Ag4Hg2SiGeS2Te6 (Cm)

Ag4Hg2SiGeS2Te6 was derived from Ag2HgGeSTe3 (Cm) by replacing 50% of the Ge by Si in an ordered pattern.

We optimised the atoms and lattice with plane-wave HSE06 in VASP, keeping the symmetry. For comparison we relaxed it with r2SCAN (VASP) and the machine-learned potential PET-OMat-S.

Computing times, on virtual CPUs of a shared Intel Xeon server
Method | k-points | One run
HSE06 (VASP) | 2×2×2 | 5.7 min on 16 CPUs
r2SCAN (VASP) | 4×4×3 | 3.8 min on 6 CPUs
mBEEF (VASP) | 4×4×3 | 7.4 min on 4 CPUs
HSE12 (VASP) | 2×2×2 | 4.3 min on 16 CPUs
PET-OMat-S | n/a | under 1 s on 1 CPU
One run is the wall time to compute the 16-atom cell from scratch, at fixed geometry with those k-points, plus any analysis of its bands, orbitals and charges, which differs between methods. Semilocal runs correct the energies, forces and stresses of HSE06 (VASP) for a coarse k-mesh, and a single run's time leaves them out.

Spin-orbit coupling is left out of the properties listed below, though the crystal holds Hg and Te. The formation energy's elemental references include the S8 molecule. The HSE06 k-mesh is coarse, which can put its gap about 0.05 eV off.

The crystal is monoclinic (Cm). Its primitive cell in extended XYZ format, in Å:
16
Lattice="-0.1574 -4.3595 -6.0585 -0.1574 4.3595 -6.0585 9.1024 0 0.0296" pbc="T T T"
S 4.415 0 -7.625
S 8.993 0 -1.546
Si 6.167 0 -8.747
Ge 1.74 0 -2.745
Ag 4.424 1.948 -5.999
Ag 8.908 -2.429 -5.982
Ag 4.424 -1.948 -5.999
Ag 8.908 2.429 -5.982
Te 8.25 0 -7.28
Te 3.878 0 -1.209
Te 2.039 -1.989 -4.419
Te 6.59 2.414 -4.317
Te 2.039 1.989 -4.419
Te 6.59 -2.414 -4.317
Hg 1.172 0 -9.211
Hg 5.994 0 -3.045

Method | Band gap (eV) | Formation energy (eV/atom) | Volume per atom (Å³) | Bulk modulus (GPa)
HSE06 | 0.85 | −0.230 | 30.05 | n/a
r2SCAN | 0.32 | −0.180 | 29.58 | n/a
PET-OMat-S | n/a | −0.149 | 30.73 | 26

In HSE06 the valence edge is mainly Te p and Ag d. PBEsol in the program VASP disagrees on the band gap, giving 0.00 eV. The hybrid HSE12 in the program VASP disagrees on the band gap, giving 1.10 eV.

At 0 K, PET-OMat-S finds no imaginary vibration in a supercell of 64 atoms.